Relaxed structures: CdAl2Se4

One point defect at a time was put into CdAl2Se4: Cd vacancy; Cd interstitial. The perfect cell has 28 atoms. Its lattice was held, and the atoms relaxed.

A neutral Cd vacancy in CdAl2Se4 (Fd-3m), 28-atom cell, spin-polarized, relaxed in PBE (GPAW):
{"group": "P-4m2", "cell": {"a": 7.746, "c": 10.955}, "sites": [["Al", "4j", 0, 0.2542, 0.1239], ["Al", "4k", 0.2507, 0.5, 0.3682], ["Cd", "1d", 0, 0, 0.5], ["Cd", "2g", 0, 0.5, 0.7524], ["Se", "4j", 0, 0.221, 0.8883], ["Se", "4j", 0, 0.2762, 0.3608], ["Se", "4k", 0.2264, 0.5, 0.1349], ["Se", "4k", 0.2764, 0.5, 0.6097]]}

A neutral Cd interstitial in CdAl2Se4 (Fd-3m), 28-atom cell, relaxed in PBE (GPAW):
29
Lattice="-5.4773 0 5.4773 -5.4773 0 -5.4773 0 -10.9545 0" pbc="T T T"
Se -4.269 -1.291 -4.27
Al -4.167 -9.619 -4.167
Se -3.98 -7.06 -3.98
Se -3.915 -9.472 -1.563
Cd -3.88 -1.793 -1.597
Se -1.497 -7.06 -1.497
Se -6.973 -1.562 -1.496
Al -4.084 -6.934 -1.393
Al -1.31 -9.619 -1.31
Se -4.226 -4.38 -1.251
Al -6.809 -4.289 -1.331
Se -6.678 -6.825 -1.201
Se -1.208 -1.291 -1.208
Cd -5.477 -10.787 0
Cd 0 -5.493 0
Se -1.241 -9.793 1.241
Se -4.277 -6.825 1.201
Se -6.729 -4.38 1.252
Al -4.146 -4.289 1.331
Al -6.871 -6.934 1.393
Al -1.396 -1.459 1.396
Se -1.547 -4.054 1.547
Se -3.981 -1.562 1.496
Se -7.04 -9.472 1.563
Cd -7.074 -1.793 1.596
Cd -2.739 -8.235 2.739
Se -3.931 -4.054 3.931
Al -4.081 -1.459 4.081
Se -4.236 -9.793 4.236
